Relaxed structures: TaV2N3

In TaV2N3, every V atom was replaced by Nb, Mo or W. Each began in the structure of TaV2N3, and the atoms and the lattice relaxed within its symmetry.

TaV2N3 (R32), relaxed in TM (VASP):
{"group": "R32", "cell": {"a": 4.873, "c": 8.201}, "sites": [["N", "9d", 0, 0.6701, 0], ["Ta", "3b", 0, 0, 0.5], ["V", "6c", 0, 0, 0.1648]]}

TaV2N3 (R32), relaxed in SCAN (VASP):
{"group": "R32", "cell": {"a": 4.866, "c": 8.162}, "sites": [["N", "9d", 0, 0.6688, 0], ["Ta", "3b", 0, 0, 0.5], ["V", "6c", 0, 0, 0.1633]]}

TaNb2N3 (R32), relaxed in r2SCAN (our DFT code):
{"group": "R32", "cell": {"a": 5.105, "c": 8.638}, "sites": [["N", "9d", 0, 0.6632, 0], ["Nb", "6c", 0, 0, 0.166], ["Ta", "3b", 0, 0, 0.5]]}

TaNb2N3 (R32), relaxed in TM (VASP):
{"group": "R32", "cell": {"a": 5.097, "c": 8.645}, "sites": [["N", "9d", 0, 0.6637, 0], ["Nb", "6c", 0, 0, 0.166], ["Ta", "3b", 0, 0, 0.5]]}

TaNb2N3 (R32), relaxed in SCAN (VASP):
{"group": "R32", "cell": {"a": 5.117, "c": 8.668}, "sites": [["N", "9d", 0, 0.6617, 0], ["Nb", "6c", 0, 0, 0.166], ["Ta", "3b", 0, 0, 0.5]]}

TaNb2N3 (R32), relaxed in HSE06 (our DFT code):
{"group": "R32", "cell": {"a": 5.079, "c": 8.592}, "sites": [["N", "9d", 0, 0.6637, 0], ["Nb", "6c", 0, 0, 0.166], ["Ta", "3b", 0, 0, 0.5]]}

TaMo2N3 (R32), relaxed in PBEsol (our DFT code):
{"group": "R32", "cell": {"a": 4.984, "c": 8.493}, "sites": [["Mo", "6c", 0, 0, 0.1659], ["N", "9d", 0, 0.6638, 0], ["Ta", "3b", 0, 0, 0.5]]}

TaMo2N3 (R32), relaxed in TM (VASP):
{"group": "R32", "cell": {"a": 5.009, "c": 8.562}, "sites": [["Mo", "6c", 0, 0, 0.1657], ["N", "9d", 0, 0.6628, 0], ["Ta", "3b", 0, 0, 0.5]]}

TaMo2N3 (R32), relaxed in SCAN (VASP):
{"group": "R32", "cell": {"a": 5.004, "c": 8.528}, "sites": [["Mo", "6c", 0, 0, 0.1657], ["N", "9d", 0, 0.6626, 0], ["Ta", "3b", 0, 0, 0.5]]}

TaMo2N3 (R32), relaxed in HSE06 (our DFT code):
{"group": "R32", "cell": {"a": 4.99, "c": 8.466}, "sites": [["Mo", "6c", 0, 0, 0.1658], ["N", "9d", 0, 0.6626, 0], ["Ta", "3b", 0, 0, 0.5]]}

TaW2N3 (R32), relaxed in r2SCAN (our DFT code):
{"group": "R32", "cell": {"a": 4.999, "c": 8.626}, "sites": [["N", "9d", 0, 0.6665, 0], ["Ta", "3b", 0, 0, 0.5], ["W", "6c", 0, 0, 0.1669]]}

TaW2N3 (R32), relaxed in TM (VASP):
{"group": "R32", "cell": {"a": 4.996, "c": 8.668}, "sites": [["N", "9d", 0, 0.6665, 0], ["Ta", "3b", 0, 0, 0.5], ["W", "6c", 0, 0, 0.167]]}

TaW2N3 (R32), relaxed in SCAN (VASP):
{"group": "R32", "cell": {"a": 4.974, "c": 8.609}, "sites": [["N", "9d", 0, 0.6666, 0], ["Ta", "3b", 0, 0, 0.5], ["W", "6c", 0, 0, 0.167]]}

TaW2N3 (R32), relaxed in HSE06 (our DFT code):
{"group": "R32", "cell": {"a": 4.981, "c": 8.58}, "sites": [["N", "9d", 0, 0.6666, 0], ["Ta", "3b", 0, 0, 0.5], ["W", "6c", 0, 0, 0.167]]}

TaW2N3 (R32), held on the lattice of TaV2N3, relaxed in r2SCAN (our DFT code):
{"group": "R32", "cell": {"a": 4.873, "c": 8.169}, "sites": [["N", "9d", 0, 0.6661, 0], ["Ta", "3b", 0, 0, 0.5], ["W", "6c", 0, 0, 0.1665]]}

TaW2N3 (R32), held on the lattice of TaV2N3, relaxed in PBEsol (our DFT code):
{"group": "R32", "cell": {"a": 4.846, "c": 8.132}, "sites": [["N", "9d", 0, 0.6669, 0], ["Ta", "3b", 0, 0, 0.5], ["W", "6c", 0, 0, 0.1668]]}

TaW2N3 (R32), held on the lattice of TaV2N3, relaxed in TM (VASP):
{"group": "R32", "cell": {"a": 4.874, "c": 8.202}, "sites": [["N", "9d", 0, 0.6661, 0], ["Ta", "3b", 0, 0, 0.5], ["W", "6c", 0, 0, 0.1666]]}

TaW2N3 (R32), held on the lattice of TaV2N3, relaxed in SCAN (VASP):
{"group": "R32", "cell": {"a": 4.866, "c": 8.162}, "sites": [["N", "9d", 0, 0.6657, 0], ["Ta", "3b", 0, 0, 0.5], ["W", "6c", 0, 0, 0.1664]]}

TaW2N3 (R32), held on the lattice of TaV2N3, relaxed in HSE06 (our DFT code):
{"group": "R32", "cell": {"a": 4.844, "c": 8.124}, "sites": [["N", "9d", 0, 0.6663, 0], ["Ta", "3b", 0, 0, 0.5], ["W", "6c", 0, 0, 0.1666]]}
